Relaxed structures: Si3N4

In Si3N4, one N atom in 16 (site 1 of 4) was replaced by C or S. All runs used one cell of 28 atoms, in which the atoms and the lattice relaxed.

C substituting for N (site 1 of 4) in Si3N4 (P31c), 1 in 16, spin-polarized, relaxed in PBE (VASP):
28
Lattice="0.0084 -0.0014 5.6964 7.8459 0.0362 0.0116 3.9543 6.8031 0.0041" pbc="T T T"
N 7.857 4.558 0.821
Si 9.254 3.547 1.1
Si 6.268 3.889 1.134
Si 8.096 6.261 1.136
N 6.573 2.177 1.346
N 10.525 4.741 1.31
N 6.428 6.788 1.346
C 9.048 2.664 2.687
N 5.662 4.474 2.687
N 8.91 6.5 2.687
Si 7.487 1.708 2.78
Si 10.463 5.678 2.782
Si 5.599 6.227 2.791
N 3.94 6.771 2.781
N 3.972 2.272 3.682
Si 4.158 0.565 3.98
Si 2.402 2.931 4.012
Si 5.314 3.342 3.982
N 2.484 0.055 4.18
N 6.578 2.151 4.198
N 2.765 4.643 4.184
N 4.966 0.308 5.528
N 1.777 2.352 5.545
N 5.138 4.18 5.526
N 7.86 0.062 5.637
Si 1.661 0.609 5.633
Si 6.503 1.162 5.64
Si 3.655 5.113 5.621

S substituting for N (site 1 of 4) in Si3N4 (P31c), 1 in 16, spin-polarized, relaxed in PBE (VASP):
28
Lattice="0.1028 0.018 5.7419 7.9904 0.1185 0.1426 4.0973 6.9045 0.0934" pbc="T T T"
N 8.047 4.686 0.942
Si 9.498 3.775 1.157
Si 6.431 4.008 1.246
Si 8.299 6.392 1.305
N 6.541 2.26 1.396
N 10.797 4.895 1.52
N 6.616 6.911 1.478
Si 7.46 1.671 2.783
N 5.876 4.593 2.827
S 9.285 2.707 2.942
N 9.168 6.62 2.873
Si 10.746 5.801 3.023
Si 5.8 6.37 2.951
N 12.071 6.926 3.025
N 4.241 2.337 3.871
Si 4.295 0.595 4.103
Si 5.564 3.449 4.133
Si 2.764 3.102 4.213
N 2.6 0.096 4.258
N 6.769 2.198 4.295
N 3.025 4.805 4.37
N 5.145 0.325 5.642
N 1.989 2.442 5.621
Si 1.778 0.69 5.719
Si 6.666 1.241 5.742
N 5.412 4.341 5.664
N 8.104 0.221 5.837
Si 3.936 5.285 5.783
